FeCoNi4 (C2/m)

This crystal was modelled from FePdNi4 (C2/m) by replacing Pd by Co.

How was it computed?
Structure relaxed by PBEsol in the program VASP. Also run on that structure: r2SCAN (VASP). Relaxed separately: the machine-learned potential MACE-MPA-0.

Computing times, on virtual CPUs of a shared Intel Xeon server
Method | k-points | One run
PBEsol (VASP) | 12×12×8 | not given
r2SCAN (VASP) | 12×12×8 | not given
MACE-MPA-0 | n/a | under 1 s on 1 CPU
PBEsol+DMFT (w2dynamics) | 10×10×8 | 11 min on 16 CPUs
One run is the wall time to compute the 6-atom cell from scratch, at fixed geometry with those k-points, plus any analysis of its bands, orbitals and charges, which differs between methods. DMFT's k-points and times are for primitive cells, which can have fewer atoms, and one run covers its bands and all the iterations of its loop.

The density of states is a broadened average over interpolated bands, and can be 20% or more from the value at the Fermi level itself. The spins were started parallel, and another order may lie lower.

Where are the atoms?
The crystal is monoclinic (C2/m). Its primitive cell in POSCAR format:
FeCoNi4
1.0
3.8846 -1.7426 0.0123
3.8846 1.7426 0.0123
-1.5623 0 4.6411
Fe Ni Co
1 4 1
Direct
0 0 0
0.3342 0.3342 0.1686
0.6658 0.6658 0.8314
0.3331 0.3331 0.6657
0.6669 0.6669 0.3343
0 0 0.5

What does the calculation predict?
Formation energy (eV/atom): PBEsol gives −0.047, MACE-MPA-0 gives −0.036
Spin moment per atom (μB): PBEsol gives 1.10, r2SCAN gives 1.20
Volume per atom (Å³): PBEsol gives 10.48, MACE-MPA-0 gives 11.14
Bulk modulus (GPa): MACE-MPA-0 gives 198
Density of states at E_F (states/eV per atom): PBEsol gives 0.89, r2SCAN gives 0.71

It has no band gap in PBEsol, and the states at the Fermi level are mainly Ni d and Co d. Dynamical mean-field theory (PBEsol+DMFT in w2dynamics; U = 7.3 eV and J = 0.88 eV on Co d; U = 6.6 eV and J = 0.82 eV on Fe d; U = 8.5 eV and J = 0.93 eV on Ni d) describes the paramagnet at 600 K. Such results depend on U and J. The paramagnet is a bad metal, in which d electrons of Fe scatter too strongly to form quasiparticles, so it has no mass enhancement. It has unscreened d moments of up to 2.4 μB.

What is known of its stability?
At 0 K, MACE-MPA-0 finds no imaginary vibration in a supercell of 48 atoms.